Relaxed structures: Y4SiAs2Se

In Y4SiAs2Se, one As atom in 8 (site 2 of 2) was replaced by P, S or Sb. All runs used one cell of 32 atoms, in which the atoms and the lattice relaxed.

Y4SiAs2Se (I-4m2), relaxed in PBEsol:
{"group": "I-4m2", "cell": {"a": 5.736, "c": 11.49}, "sites": [["As", "2b", 0, 0, 0.5], ["As", "2d", 0, 0.5, 0.75], ["Se", "2c", 0, 0.5, 0.25], ["Si", "2a", 0, 0, 0], ["Y", "4e", 0, 0, 0.2497], ["Y", "4f", 0, 0.5, 0.5028]]}

Y4SiAs2Se (I-4m2), relaxed in HSE06:
{"group": "I-4m2", "cell": {"a": 5.805, "c": 11.621}, "sites": [["As", "2b", 0, 0, 0.5], ["As", "2d", 0, 0.5, 0.75], ["Se", "2c", 0, 0.5, 0.25], ["Si", "2a", 0, 0, 0], ["Y", "4e", 0, 0, 0.2484], ["Y", "4f", 0, 0.5, 0.5037]]}

P substituting for As (site 2 of 2) in Y4SiAs2Se (I-4m2), 1 in 8, relaxed in r2SCAN:
{"group": "I-42m", "cell": {"a": 8.213, "c": 23.267}, "sites": [["As", "2a", 0, 0, 0], ["As", "4d", 0, 0.5, 0.25], ["As", "8i", 0.2498, 0.2498, 0.3751], ["P", "2b", 0, 0, 0.5], ["Se", "4c", 0, 0.5, 0], ["Se", "4e", 0, 0, 0.2503], ["Si", "8i", 0.2498, 0.2498, 0.6248], ["Y", "4e", 0, 0, 0.1228], ["Y", "4e", 0, 0, 0.3786], ["Y", "8h", 0, 0.5, 0.1268], ["Y", "8i", 0.2477, 0.2477, 0.5007], ["Y", "8i", 0.25, 0.25, 0.7493]]}

P substituting for As (site 2 of 2) in Y4SiAs2Se (I-4m2), 1 in 8, relaxed in PBEsol:
{"group": "I-42m", "cell": {"a": 8.098, "c": 22.948}, "sites": [["As", "2a", 0, 0, 0], ["As", "4d", 0, 0.5, 0.25], ["As", "8i", 0.2499, 0.2499, 0.3751], ["P", "2b", 0, 0, 0.5], ["Se", "4c", 0, 0.5, 0], ["Se", "4e", 0, 0, 0.2504], ["Si", "8i", 0.2498, 0.2498, 0.6248], ["Y", "4e", 0, 0, 0.1234], ["Y", "4e", 0, 0, 0.3782], ["Y", "8h", 0, 0.5, 0.1263], ["Y", "8i", 0.2474, 0.2474, 0.5001], ["Y", "8i", 0.25, 0.25, 0.7499]]}

P substituting for As (site 2 of 2) in Y4SiAs2Se (I-4m2), 1 in 8, relaxed in HSE06:
{"group": "I-42m", "cell": {"a": 8.196, "c": 23.208}, "sites": [["As", "2a", 0, 0, 0], ["As", "4d", 0, 0.5, 0.25], ["As", "8i", 0.2498, 0.2498, 0.3751], ["P", "2b", 0, 0, 0.5], ["Se", "4c", 0, 0.5, 0], ["Se", "4e", 0, 0, 0.2504], ["Si", "8i", 0.2498, 0.2498, 0.6248], ["Y", "4e", 0, 0, 0.1228], ["Y", "4e", 0, 0, 0.3786], ["Y", "8h", 0, 0.5, 0.1267], ["Y", "8i", 0.2476, 0.2476, 0.5007], ["Y", "8i", 0.25, 0.25, 0.7492]]}

S substituting for As (site 2 of 2) in Y4SiAs2Se (I-4m2), 1 in 8, relaxed in r2SCAN:
{"group": "I-42m", "cell": {"a": 8.21, "c": 23.197}, "sites": [["As", "2a", 0, 0, 0], ["As", "4d", 0, 0.5, 0.25], ["As", "8i", 0.2492, 0.2492, 0.3757], ["S", "2b", 0, 0, 0.5], ["Se", "4c", 0, 0.5, 0], ["Se", "4e", 0, 0, 0.2503], ["Si", "8i", 0.2491, 0.2491, 0.6244], ["Y", "4e", 0, 0, 0.1232], ["Y", "4e", 0, 0, 0.3779], ["Y", "8h", 0, 0.5, 0.1266], ["Y", "8i", 0.2488, 0.2488, 0.0011], ["Y", "8i", 0.2499, 0.2499, 0.7492]]}

S substituting for As (site 2 of 2) in Y4SiAs2Se (I-4m2), 1 in 8, relaxed in PBEsol:
{"group": "I-42m", "cell": {"a": 8.093, "c": 22.893}, "sites": [["As", "2a", 0, 0, 0], ["As", "4d", 0, 0.5, 0.25], ["As", "8i", 0.2493, 0.2493, 0.3755], ["S", "2b", 0, 0, 0.5], ["Se", "4c", 0, 0.5, 0], ["Se", "4e", 0, 0, 0.2504], ["Si", "8i", 0.2492, 0.2492, 0.6245], ["Y", "4e", 0, 0, 0.1236], ["Y", "4e", 0, 0, 0.3779], ["Y", "8h", 0, 0.5, 0.1261], ["Y", "8i", 0.2498, 0.2498, 0.0004], ["Y", "8i", 0.2499, 0.2499, 0.7499]]}

S substituting for As (site 2 of 2) in Y4SiAs2Se (I-4m2), 1 in 8, relaxed in HSE06:
{"group": "I-42m", "cell": {"a": 8.192, "c": 23.14}, "sites": [["As", "2a", 0, 0, 0], ["As", "4d", 0, 0.5, 0.25], ["As", "8i", 0.2492, 0.2492, 0.3757], ["S", "2b", 0, 0, 0.5], ["Se", "4c", 0, 0.5, 0], ["Se", "4e", 0, 0, 0.2503], ["Si", "8i", 0.2491, 0.2491, 0.6243], ["Y", "4e", 0, 0, 0.1232], ["Y", "4e", 0, 0, 0.3779], ["Y", "8h", 0, 0.5, 0.1265], ["Y", "8i", 0.2488, 0.2488, 0.0012], ["Y", "8i", 0.2499, 0.2499, 0.7492]]}

Sb substituting for As (site 2 of 2) in Y4SiAs2Se (I-4m2), 1 in 8, relaxed in r2SCAN:
{"group": "I-42m", "cell": {"a": 8.265, "c": 23.39}, "sites": [["As", "2a", 0, 0, 0], ["As", "4d", 0, 0.5, 0.25], ["As", "8i", 0.2496, 0.2496, 0.8746], ["Sb", "2b", 0, 0, 0.5], ["Se", "4c", 0, 0.5, 0], ["Se", "4e", 0, 0, 0.2489], ["Si", "8i", 0.2495, 0.2495, 0.1254], ["Y", "4e", 0, 0, 0.1237], ["Y", "4e", 0, 0, 0.3727], ["Y", "8h", 0, 0.5, 0.1272], ["Y", "8i", 0.244, 0.244, 0.0007], ["Y", "8i", 0.2499, 0.2499, 0.2493]]}

Sb substituting for As (site 2 of 2) in Y4SiAs2Se (I-4m2), 1 in 8, relaxed in PBEsol:
{"group": "I-42m", "cell": {"a": 8.149, "c": 23.064}, "sites": [["As", "2a", 0, 0, 0], ["As", "4d", 0, 0.5, 0.25], ["As", "8i", 0.2497, 0.2497, 0.8747], ["Sb", "2b", 0, 0, 0.5], ["Se", "4c", 0, 0.5, 0], ["Se", "4e", 0, 0, 0.2487], ["Si", "8i", 0.2496, 0.2496, 0.1253], ["Y", "4e", 0, 0, 0.124], ["Y", "4e", 0, 0, 0.3721], ["Y", "8h", 0, 0.5, 0.1267], ["Y", "8i", 0.2438, 0.2438, 0.0001], ["Y", "8i", 0.25, 0.25, 0.2499]]}

Sb substituting for As (site 2 of 2) in Y4SiAs2Se (I-4m2), 1 in 8, relaxed in HSE06:
{"group": "I-42m", "cell": {"a": 8.248, "c": 23.329}, "sites": [["As", "2a", 0, 0, 0], ["As", "4d", 0, 0.5, 0.25], ["As", "8i", 0.2496, 0.2496, 0.8747], ["Sb", "2b", 0, 0, 0.5], ["Se", "4c", 0, 0.5, 0], ["Se", "4e", 0, 0, 0.2489], ["Si", "8i", 0.2495, 0.2495, 0.1254], ["Y", "4e", 0, 0, 0.1238], ["Y", "4e", 0, 0, 0.3727], ["Y", "8h", 0, 0.5, 0.1272], ["Y", "8i", 0.2441, 0.2441, 0.0008], ["Y", "8i", 0.2499, 0.2499, 0.2492]]}
